Crystal record: Pb7S5Se2 (C2/m)

The starting structure is that of PbS (Fm-3m), with 2/7 of the S replaced by Se in one ordered arrangement.

How was it computed?
HSE06: hybrid DFT (our DFT code), gave the structure
r2SCAN: meta-GGA DFT (our DFT code), relaxed for itself
HSE03+SOC: hybrid DFT (our DFT code), at the HSE06 geometry
PET-MAD-S 1.6: machine-learned potential, relaxed for itself

Computing times, on virtual CPUs of a shared AMD EPYC server
Method | k-points | One run
HSE06 (our DFT code) | 6×6×3 | 52 s on 8 CPUs
r2SCAN (our DFT code) | 6×6×3 | 73 s on 2 CPUs
MS-PBEl (VASP) | 6×6×3 | not given
r2SCAN+rVV10 (VASP) | 6×6×3 | not given
HSE03+SOC (our DFT code) | 4×4×2 | 3.1 min on 12 CPUs
PET-MAD-S 1.6 | n/a | under 1 s on 1 CPU
One run is the wall time to compute the 14-atom cell from scratch, at fixed geometry with those k-points, plus any analysis of its bands, orbitals and charges, which differs between methods.

The formation energy's elemental references include the S8 molecule. HSE03 is the screened hybrid HSE with about the range that was first printed for it, which is shorter than HSE06's.

Where are the atoms?
The crystal is monoclinic, C2/m (No. 12), with a = 18.572 Å, b = 4.262 Å, c = 10.438 Å, β = 112.0°. Its sites are S 2b (0, 1/2, 0), 4i (0.2171, 0, 0.1483), 4i (0.3583, 0, 0.5731); Se 4i (0.0728, 0, 0.7191); Pb 4i (0.3544, 0, 0.0616), 4i (0.0732, 0, 0.2123), 4i (0.2157, 0, 0.6392), 2d (0, 1/2, 1/2).

What does the calculation predict?
Property | Method and value
Band gap (eV) | HSE06 gives 0.82, r2SCAN gives 0.67, HSE03+SOC gives 0.20
Formation energy (eV/atom) | HSE06 gives −0.576, r2SCAN gives −0.684, PET-MAD-S 1.6 gives −0.697
Volume per atom (Å³) | HSE06 gives 27.36, r2SCAN gives 27.44, PET-MAD-S 1.6 gives 27.55
Bulk modulus (GPa) | PET-MAD-S 1.6 gives 54
Highest TO phonon at Γ (cm⁻¹) | PET-MAD-S 1.6 gives 219

In HSE06 the gap is nearly direct.

What is known of its stability?
The polar vibrations of monochalcogenides of Ge, Sn or Pb are sensitive to the pseudopotential, the basis and, with a narrow gap or none, the k-mesh. Under one functional, two programs can differ on them by tens of cm⁻¹, and even on whether the cell is stable, so a difference between methods needn't come from the functional. At 0 K, PBEsol in our DFT code finds no imaginary vibration at the zone centre.